EuPt4C (Pnma)

The starting structure is that of BaPd4B (Pnma), with Ba replaced by Eu, B replaced by C, and Pd replaced by Pt.

Method
VASP relaxed the atoms and the lattice in PBE+U, with PBE PAW potentials (C, Eu, Pt), a 520 eV cutoff, Gaussian smearing of 0.1 eV, U = 6 eV on Eu f and 4×5×2 k-points along the computed cell's own vectors. The spins are collinear and spin–orbit coupling is left out, so no moment has an orbital part. An atom's moment is the part within a sphere round it, so the atoms' moments needn't add up to the cell's. In a test, a search of spin orders like the one below ended with antiparallel spins for three in four known antiferromagnets, and with parallel ones for seven in eight ferromagnets.

Computing times, on virtual CPUs of a shared Intel Xeon server
Method | k-points | Work | Runs | Total CPU time
PBE+U (VASP) | 4×5×2 | 1 cell of 24 atoms, relaxed | 5 | 38 h
A total includes any relaxation, mostly from another method's geometry, and further runs for band edges, spin states, other properties or references, whose cells and meshes can differ.

The PBE+U formation energy is against the pure elements, each relaxed by the same method, and has no fitted corrections. In a test on known compounds, such values lay typically 0.05 eV per atom from measured enthalpies, and over 0.18 in one case of ten. It doesn't show whether the crystal is stable against other compounds.

Structure
The crystal is orthorhombic, Pnma (No. 62), with a = 6.181 Å, b = 5.543 Å, c = 11.812 Å. These and the sites are of the conventional cell, and the computed one has 24 atoms.

Element | Site | Position | Spin moment in PBE+U (μB)
C | 4c | 0.1099, 1/4, 0.9477 | 0.00
Eu | 4c | 0.1712, 1/4, 0.3331 | 6.71
Pt | 4c | 0.1186, 1/4, 0.7661 | −0.02
Pt | 4c | 0.0628, 3/4, 0.4367 | −0.02
Pt | 8d | 0.1634, 0.5024, 0.0839 | −0.01

Results
Property | Method and value
Net spin moment of the 24-atom cell | PBE+U gives 28.05 μB
Formation energy | PBE+U gives −0.240 eV/atom
Volume | PBE+U gives 16.86 Å³ per atom

In PBE+U the state given has parallel spins, and no gap or one of under 0.1 eV. Its spins started with sizes of 7 μB on Eu. The crystal was first relaxed from a start with parallel spins, and two other patterns of signs were then tried at that geometry. The first state is the one given. The nearest other had antiparallel spins that cancel, and lay 2 meV per atom of Eu above it. So small a difference leaves the true order open. The relaxation kept the symmetry of the atoms and their starting spins. Any distortions of under 0.02 Å were then averaged out.